Relaxed structures: GeO2

In GeO2, every Ge atom was replaced by Ti or Sn. Each began in the structure of GeO2, and the atoms and the lattice relaxed within its symmetry.

GeO2 (I-4), relaxed in PBEsol (our DFT code):
{"group": "I-4", "cell": {"a": 9.018, "c": 5.058}, "sites": [["Ge", "8g", 0.1749, 0.6752, 0.7487], ["O", "8g", 0.0005, 0.303, 0.6016], ["O", "8g", 0.191, 0.1926, 0.0026]]}

GeO2 (I-4), relaxed in vdW-DF2 (VASP):
{"group": "I-4", "cell": {"a": 9.192, "c": 5.135}, "sites": [["Ge", "8g", 0.1749, 0.1752, 0.9982], ["O", "8g", 0.0007, 0.8041, 0.8448], ["O", "8g", 0.1881, 0.6903, 0.2537]]}

TiO2 (I4/mmm), relaxed in PBEsol (our DFT code):
{"group": "I4/mmm", "cell": {"a": 10.053, "c": 5.916}, "sites": [["O", "8f", 0.25, 0.25, 0.25], ["O", "8i", 0, 0.2055, 0], ["Ti", "8h", 0.1773, 0.1773, 0]]}

TiO2 (I4/mmm), relaxed in vdW-DF2 (VASP):
{"group": "I4/mmm", "cell": {"a": 10.249, "c": 6.04}, "sites": [["O", "8f", 0.25, 0.25, 0.25], ["O", "8i", 0, 0.2056, 0], ["Ti", "8h", 0.1774, 0.1774, 0]]}

TiO2 (I4/mmm), relaxed in r2SCAN (our DFT code):
{"group": "I4/mmm", "cell": {"a": 10.068, "c": 5.925}, "sites": [["O", "8f", 0.25, 0.25, 0.25], ["O", "8i", 0, 0.2055, 0], ["Ti", "8h", 0.1773, 0.1773, 0]]}

TiO2 (I4/mmm), relaxed in HSE06 (our DFT code):
{"group": "I4/mmm", "cell": {"a": 10.029, "c": 5.9}, "sites": [["O", "8f", 0.25, 0.25, 0.25], ["O", "8i", 0, 0.2053, 0], ["Ti", "8h", 0.1773, 0.1773, 0]]}

SnO2 (I-4), relaxed in PBEsol (our DFT code):
{"group": "I-4", "cell": {"a": 10.013, "c": 5.712}, "sites": [["O", "8g", 0.0006, 0.3024, 0.1067], ["O", "8g", 0.1924, 0.1944, 0.5031], ["Sn", "8g", 0.1757, 0.6761, 0.2485]]}

SnO2 (I-4), relaxed in r2SCAN (our DFT code):
{"group": "I-4", "cell": {"a": 10.069, "c": 5.738}, "sites": [["O", "8g", 0.0001, 0.8025, 0.8649], ["O", "8g", 0.1966, 0.697, 0.2506], ["Sn", "8g", 0.1758, 0.1759, 0.9997]]}

SnO2 (I-4), relaxed in HSE06 (our DFT code):
{"group": "I-4", "cell": {"a": 10.149, "c": 5.8}, "sites": [["O", "8g", 0.0018, 0.199, 0.878], ["O", "8g", 0.1986, 0.2947, 0.2605], ["Sn", "8g", 0.1754, 0.8235, 0.9949]]}

TiO2 (I-4), held on the lattice of GeO2, relaxed in PBEsol (our DFT code):
{"group": "I-4", "cell": {"a": 9.018, "c": 5.058}, "sites": [["O", "8g", 0.0295, 0.2988, 0.1157], ["O", "8g", 0.1606, 0.2301, 0.6212], ["Ti", "8g", 0.167, 0.6874, 0.1795]]}

TiO2 (I-4), held on the lattice of GeO2, relaxed in vdW-DF2 (VASP):
{"group": "I-4", "cell": {"a": 9.193, "c": 5.134}, "sites": [["O", "8g", 0.0284, 0.8016, 0.8593], ["O", "8g", 0.1605, 0.7258, 0.3646], ["Ti", "8g", 0.167, 0.1864, 0.9329]]}

TiO2 (I-4), held on the lattice of GeO2, relaxed in r2SCAN (our DFT code):
{"group": "I-4", "cell": {"a": 9.017, "c": 5.05}, "sites": [["O", "8g", 0.0297, 0.8011, 0.86], ["O", "8g", 0.1603, 0.7263, 0.3638], ["Ti", "8g", 0.1663, 0.1875, 0.9327]]}
